Relaxed structures: TaCo3

In TaCo3, one Co atom in 24 was replaced by Li, Ga or As. All runs used one cell of 32 atoms, in which the atoms and the lattice relaxed.

TaCo3 (Pm-3m), relaxed in SOGGA11 (VASP):
{"group": "Pm-3m", "cell": {"a": 3.68}, "sites": [["Co", "3c", 0, 0.5, 0.5], ["Ta", "1a", 0, 0, 0]]}

TaCo3 (Pm-3m), relaxed in HISS (our DFT code):
{"group": "Pm-3m", "cell": {"a": 3.57}, "sites": [["Co", "3c", 0, 0.5, 0.5], ["Ta", "1a", 0, 0, 0]]}

Li substituting for Co in TaCo3 (Pm-3m), 1 in 24, relaxed in r2SCAN (our DFT code):
{"group": "P4/mmm", "cell": {"a": 7.236, "c": 7.154}, "sites": [["Co", "1b", 0, 0, 0.5], ["Co", "1c", 0.5, 0.5, 0], ["Co", "1d", 0.5, 0.5, 0.5], ["Co", "2e", 0, 0.5, 0.5], ["Co", "2f", 0, 0.5, 0], ["Co", "8s", 0, 0.2519, 0.2506], ["Co", "8t", 0.2509, 0.5, 0.2508], ["Li", "1a", 0, 0, 0], ["Ta", "4j", 0.2535, 0.2535, 0], ["Ta", "4k", 0.2499, 0.2499, 0.5]]}

Li substituting for Co in TaCo3 (Pm-3m), 1 in 24, relaxed in PBEsol (our DFT code):
{"group": "P4/mmm", "cell": {"a": 7.207, "c": 7.143}, "sites": [["Co", "1b", 0, 0, 0.5], ["Co", "1c", 0.5, 0.5, 0], ["Co", "1d", 0.5, 0.5, 0.5], ["Co", "2e", 0, 0.5, 0.5], ["Co", "2f", 0, 0.5, 0], ["Co", "8s", 0, 0.2514, 0.2504], ["Co", "8t", 0.2507, 0.5, 0.2506], ["Li", "1a", 0, 0, 0], ["Ta", "4j", 0.2534, 0.2534, 0], ["Ta", "4k", 0.2498, 0.2498, 0.5]]}

Li substituting for Co in TaCo3 (Pm-3m), 1 in 24, relaxed in SOGGA11 (VASP):
{"group": "P4/mmm", "cell": {"a": 7.392, "c": 7.31}, "sites": [["Co", "1b", 0, 0, 0.5], ["Co", "1c", 0.5, 0.5, 0], ["Co", "1d", 0.5, 0.5, 0.5], ["Co", "2e", 0, 0.5, 0.5], ["Co", "2f", 0, 0.5, 0], ["Co", "8s", 0, 0.2511, 0.2496], ["Co", "8t", 0.2508, 0.5, 0.2509], ["Li", "1a", 0, 0, 0], ["Ta", "4j", 0.2544, 0.2544, 0], ["Ta", "4k", 0.2496, 0.2496, 0.5]]}

Li substituting for Co in TaCo3 (Pm-3m), 1 in 24, relaxed in HSE06 (our DFT code):
{"group": "P4/mmm", "cell": {"a": 7.204, "c": 7.142}, "sites": [["Co", "1b", 0, 0, 0.5], ["Co", "1c", 0.5, 0.5, 0], ["Co", "1d", 0.5, 0.5, 0.5], ["Co", "2e", 0, 0.5, 0.5], ["Co", "2f", 0, 0.5, 0], ["Co", "8s", 0, 0.2518, 0.251], ["Co", "8t", 0.251, 0.5, 0.251], ["Li", "1a", 0, 0, 0], ["Ta", "4j", 0.2537, 0.2537, 0], ["Ta", "4k", 0.25, 0.25, 0.5]]}

Ga substituting for Co in TaCo3 (Pm-3m), 1 in 24, relaxed in r2SCAN (our DFT code):
{"group": "P4/mmm", "cell": {"a": 7.273, "c": 7.137}, "sites": [["Co", "1b", 0, 0, 0.5], ["Co", "1c", 0.5, 0.5, 0], ["Co", "1d", 0.5, 0.5, 0.5], ["Co", "2e", 0, 0.5, 0.5], ["Co", "2f", 0, 0.5, 0], ["Co", "8s", 0, 0.2524, 0.2488], ["Co", "8t", 0.2505, 0.5, 0.2524], ["Ga", "1a", 0, 0, 0], ["Ta", "4j", 0.2593, 0.2593, 0], ["Ta", "4k", 0.249, 0.249, 0.5]]}

Ga substituting for Co in TaCo3 (Pm-3m), 1 in 24, relaxed in PBEsol (our DFT code):
{"group": "P4/mmm", "cell": {"a": 7.249, "c": 7.118}, "sites": [["Co", "1b", 0, 0, 0.5], ["Co", "1c", 0.5, 0.5, 0], ["Co", "1d", 0.5, 0.5, 0.5], ["Co", "2e", 0, 0.5, 0.5], ["Co", "2f", 0, 0.5, 0], ["Co", "8s", 0, 0.2524, 0.2485], ["Co", "8t", 0.2503, 0.5, 0.2522], ["Ga", "1a", 0, 0, 0], ["Ta", "4j", 0.2592, 0.2592, 0], ["Ta", "4k", 0.2489, 0.2489, 0.5]]}

Ga substituting for Co in TaCo3 (Pm-3m), 1 in 24, relaxed in SOGGA11 (VASP):
{"group": "P4/mmm", "cell": {"a": 7.434, "c": 7.291}, "sites": [["Co", "1b", 0, 0, 0.5], ["Co", "1c", 0.5, 0.5, 0], ["Co", "1d", 0.5, 0.5, 0.5], ["Co", "2e", 0, 0.5, 0.5], ["Co", "2f", 0, 0.5, 0], ["Co", "8s", 0, 0.2524, 0.2486], ["Co", "8t", 0.2505, 0.5, 0.2521], ["Ga", "1a", 0, 0, 0], ["Ta", "4j", 0.2601, 0.2601, 0], ["Ta", "4k", 0.2487, 0.2487, 0.5]]}

Ga substituting for Co in TaCo3 (Pm-3m), 1 in 24, relaxed in HSE06 (our DFT code):
{"group": "P4/mmm", "cell": {"a": 7.244, "c": 7.116}, "sites": [["Co", "1b", 0, 0, 0.5], ["Co", "1c", 0.5, 0.5, 0], ["Co", "1d", 0.5, 0.5, 0.5], ["Co", "2e", 0, 0.5, 0.5], ["Co", "2f", 0, 0.5, 0], ["Co", "8s", 0, 0.2524, 0.249], ["Co", "8t", 0.2506, 0.5, 0.253], ["Ga", "1a", 0, 0, 0], ["Ta", "4j", 0.2604, 0.2604, 0], ["Ta", "4k", 0.249, 0.249, 0.5]]}

As substituting for Co in TaCo3 (Pm-3m), 1 in 24, relaxed in r2SCAN (our DFT code):
{"group": "P4/mmm", "cell": {"a": 7.271, "c": 7.142}, "sites": [["As", "1a", 0, 0, 0], ["Co", "1b", 0, 0, 0.5], ["Co", "1c", 0.5, 0.5, 0], ["Co", "1d", 0.5, 0.5, 0.5], ["Co", "2e", 0, 0.5, 0.5], ["Co", "2f", 0, 0.5, 0], ["Co", "8s", 0, 0.252, 0.2478], ["Co", "8t", 0.2501, 0.5, 0.2523], ["Ta", "4j", 0.2606, 0.2606, 0], ["Ta", "4k", 0.2491, 0.2491, 0.5]]}

As substituting for Co in TaCo3 (Pm-3m), 1 in 24, relaxed in PBEsol (our DFT code):
{"group": "P4/mmm", "cell": {"a": 7.248, "c": 7.121}, "sites": [["As", "1a", 0, 0, 0], ["Co", "1b", 0, 0, 0.5], ["Co", "1c", 0.5, 0.5, 0], ["Co", "1d", 0.5, 0.5, 0.5], ["Co", "2e", 0, 0.5, 0.5], ["Co", "2f", 0, 0.5, 0], ["Co", "8s", 0, 0.2519, 0.2477], ["Co", "8t", 0.2501, 0.5, 0.2522], ["Ta", "4j", 0.2605, 0.2605, 0], ["Ta", "4k", 0.249, 0.249, 0.5]]}

As substituting for Co in TaCo3 (Pm-3m), 1 in 24, relaxed in SOGGA11 (VASP):
{"group": "P4/mmm", "cell": {"a": 7.431, "c": 7.299}, "sites": [["As", "1a", 0, 0, 0], ["Co", "1b", 0, 0, 0.5], ["Co", "1c", 0.5, 0.5, 0], ["Co", "1d", 0.5, 0.5, 0.5], ["Co", "2e", 0, 0.5, 0.5], ["Co", "2f", 0, 0.5, 0], ["Co", "8s", 0, 0.2521, 0.2483], ["Co", "8t", 0.2502, 0.5, 0.2517], ["Ta", "4j", 0.2613, 0.2613, 0], ["Ta", "4k", 0.249, 0.249, 0.5]]}

As substituting for Co in TaCo3 (Pm-3m), 1 in 24, relaxed in HSE06 (our DFT code):
{"group": "P4/mmm", "cell": {"a": 7.239, "c": 7.114}, "sites": [["As", "1a", 0, 0, 0], ["Co", "1b", 0, 0, 0.5], ["Co", "1c", 0.5, 0.5, 0], ["Co", "1d", 0.5, 0.5, 0.5], ["Co", "2e", 0, 0.5, 0.5], ["Co", "2f", 0, 0.5, 0], ["Co", "8s", 0, 0.2515, 0.2464], ["Co", "8t", 0.2501, 0.5, 0.2527], ["Ta", "4j", 0.2617, 0.2617, 0], ["Ta", "4k", 0.249, 0.249, 0.5]]}

As substituting for Co in TaCo3 (Pm-3m), 1 in 24, relaxed in HISS (our DFT code):
{"group": "P4/mmm", "cell": {"a": 7.207, "c": 7.069}, "sites": [["As", "1a", 0, 0, 0], ["Co", "1b", 0, 0, 0.5], ["Co", "1c", 0.5, 0.5, 0], ["Co", "1d", 0.5, 0.5, 0.5], ["Co", "2e", 0, 0.5, 0.5], ["Co", "2f", 0, 0.5, 0], ["Co", "8s", 0, 0.2514, 0.2457], ["Co", "8t", 0.2504, 0.5, 0.2527], ["Ta", "4j", 0.2622, 0.2622, 0], ["Ta", "4k", 0.2493, 0.2493, 0.5]]}
